Relaxed structures: Sc3InN

The amount of Lu in Sc3InN was varied, by putting it in place of one In atom in cells of 35 and 20 atoms. In each cell the atoms and the lattice relaxed.

Lu substituting for In in Sc3InN (Pm-3m), 14.3% Lu, relaxed in r2SCAN (VASP):
{"group": "R-3", "cell": {"a": 16.825, "c": 7.78}, "sites": [["In", "18f", 0.048, 0.8098, 0.6678], ["Lu", "3a", 0, 0, 0], ["N", "3b", 0, 0, 0.5], ["N", "18f", 0.0482, 0.8075, 0.1684], ["Sc", "9e", 0, 0.5, 0], ["Sc", "18f", 0.024, 0.4032, 0.3307], ["Sc", "18f", 0.024, 0.9039, 0.3341], ["Sc", "18f", 0.0718, 0.2158, 0.0004]]}

Lu substituting for In in Sc3InN (Pm-3m), 14.3% Lu, relaxed in PBEsol (VASP):
{"group": "R-3", "cell": {"a": 16.652, "c": 7.696}, "sites": [["In", "18f", 0.0479, 0.8099, 0.6682], ["Lu", "3a", 0, 0, 0], ["N", "3b", 0, 0, 0.5], ["N", "18f", 0.0481, 0.8079, 0.168], ["Sc", "9e", 0, 0.5, 0], ["Sc", "18f", 0.024, 0.9038, 0.3344], ["Sc", "18f", 0.0242, 0.4033, 0.3305], ["Sc", "18f", 0.0721, 0.2167, 0.0002]]}

Lu substituting for In in Sc3InN (Pm-3m), 25% Lu, relaxed in r2SCAN (VASP):
{"group": "Im-3m", "cell": {"a": 9.032}, "sites": [["In", "6b", 0, 0, 0.5], ["Lu", "2a", 0, 0, 0], ["N", "8c", 0.25, 0.25, 0.25], ["Sc", "24h", 0, 0.2497, 0.2497]]}

Lu substituting for In in Sc3InN (Pm-3m), 25% Lu, relaxed in PBEsol (VASP):
{"group": "Im-3m", "cell": {"a": 8.934}, "sites": [["In", "6b", 0, 0, 0.5], ["Lu", "2a", 0, 0, 0], ["N", "8c", 0.25, 0.25, 0.25], ["Sc", "24h", 0, 0.2501, 0.2501]]}
